Crystal record: Nb3VC2 (P3m1)

The starting structure is that of Nb2C (P-3m1), with 1/4 of the Nb replaced by V in one ordered arrangement.

We optimised the atoms and lattice with plane-wave PBE, keeping the symmetry. For comparison we relaxed it with the machine-learned potential MACE-MPA-0 and r2SCAN+D3(BJ).

Computing times, on virtual CPUs of a shared Intel Xeon (Granite Rapids) server
Method | k-points | One run
PBE | 9×9×3 | 19 s on 1 CPU
r2SCAN+D3(BJ) | 9×9×3 | 25 s on 1 CPU
HSE06 | 5×5×2 | 76 s on 1 CPU
MACE-MPA-0 | n/a | under 1 s on 1 CPU
One run is the wall time to compute the 6-atom cell from scratch, at fixed geometry with those k-points, plus any analysis of its bands, orbitals and charges, which differs between methods.

The formation energy's elemental references include diamond-cubic C.

The crystal is trigonal (P3m1). Its primitive cell in POSCAR format:
Nb3VC2
1.0
2.6775 1.5458 0
-2.6775 1.5458 0
0 0 9.717
C V Nb
2 1 3
Direct
0 0 0.0128
0 0 0.4946
0.3333 0.6667 0.1216
0.6667 0.3333 0.3651
0.6667 0.3333 0.8817
0.3333 0.6667 0.6241

Nb has 3 C at 2.18 to 2.19 Å; V has 3 C at 2.07 Å.

Formation energy (eV/atom): PBE gives −0.502, MACE-MPA-0 gives −0.500, r2SCAN+D3(BJ) gives −0.561
Volume per atom (Å³): PBE gives 13.41, MACE-MPA-0 gives 13.32, r2SCAN+D3(BJ) gives 13.16
Highest TO phonon at Γ (cm⁻¹): PBE gives 626, MACE-MPA-0 gives 568, r2SCAN+D3(BJ) gives 640

It has no band gap in PBE.

At 0 K, r2SCAN+D3(BJ) finds no imaginary vibration at the zone centre.